Tetragonal ZrV2N3 from first principles

ZrV2N3 was derived from ZrTi2N3 (I4/mmm; itself made from TiN by substitution) by replacing Ti by V.

PBE: plane-wave DFT (Quantum ESPRESSO), gave the structure
PET-OMAD-S: machine-learned potential, relaxed for itself
LAK: meta-GGA DFT (VASP), at the PBE geometry

Computing times, on virtual CPUs of a shared server
Method | k-points | One run
PBE (Quantum ESPRESSO) | 11×11×11 | 1.8 min on 2 CPUs
LAK (VASP) | 11×11×11 | not given
PET-OMAD-S | n/a | under 1 s on 1 CPU
One run is the wall time to compute the 6-atom cell from scratch, at fixed geometry with those k-points, plus any analysis of its bands, orbitals and charges, which differs between methods.

A machine-learned potential finds that this structure, once disturbed, distorts and gains at least 23 meV per atom. The density of states is a broadened average over interpolated bands, and can be 20% or more from the value at the Fermi level itself.

Property | PBE | PET-OMAD-S | LAK
Formation energy (eV/atom) | −1.163 | −1.354 | n/a
Volume per atom (Å³) | 10.13 | 9.79 | n/a
Density of states at E_F (states/eV per atom) | 0.68 | n/a | 0.61

It has no band gap in PBE, and the states at the Fermi level are mainly V d.

At 0 K, PET-OMAD-S finds it unstable against strain.

Tetragonal, I4/mmm (No. 139), with a = 3.057 Å, c = 13.002 Å
N 4e (0, 0, 0.1697), 2b (0, 0, 1/2)
V 4e (0, 0, 0.3202)
Zr 2a (0, 0, 0)